Monoclinic HfZrTi3MoN6 from first principles

HfZrTi3MoN6 was built from Hf2Ti3VN6 (Cm; itself made from TiN by substitution) by replacing V by Mo, then replacing 50% of the Hf by Zr in an ordered pattern.

Method
The geometry is from PBEsol (VASP, 520 eV cutoff) under symmetry constraints. Values from the machine-learned potential PET-OMat-S and r2SCAN (our DFT code) follow a separate relaxation.

Computing times, on virtual CPUs of a shared Intel Xeon (Granite Rapids) server
Method | k-points | One run
PBEsol (VASP) | 11×6×11 | not given
r2SCAN (our DFT code) | 11×6×11 | 94 s on 12 CPUs
PET-OMat-S | n/a | under 1 s on 1 CPU
One run is the wall time to compute the 12-atom cell from scratch, at fixed geometry with those k-points, plus any analysis of its bands, orbitals and charges, which differs between methods.

The density of states is a broadened average over interpolated bands, and can be 20% or more from the value at the Fermi level itself.

Structure
The crystal is monoclinic (Cm). Its primitive cell in POSCAR format:
HfZrTi3MoN6
1.0
0 3.0525 0
-6.1388 0 0.0001
1.5538 -1.5263 6.5357
N Ti Mo Zr Hf
6 3 1 1 1
Direct
0.8314 0.9255 0.6628
0.1637 0.5718 0.3273
0.5026 0.7383 0.0052
0.5005 0.2649 0.001
0.8327 0.4075 0.6653
0.1703 0.091 0.3405
0.672 0.3388 0.344
0.9917 0.4951 0.9835
0.333 0.1788 0.666
0.3362 0.6584 0.6724
0.9963 0.0016 0.9925
0.6697 0.8285 0.3395

Properties
Property | PBEsol | PET-OMat-S | r2SCAN
Formation energy (eV/atom) | −1.682 | −1.528 | −1.644
Volume per atom (Å³) | 10.21 | 10.54 | 10.43
Bulk modulus (GPa) | n/a | 255 | n/a
Density of states within 0.4 eV of E_F (states/eV per atom) | 0.41 | n/a | 0.40

It has no band gap in PBEsol.

Stability
At 0 K, PET-OMat-S finds no imaginary vibration in a supercell of 24 atoms.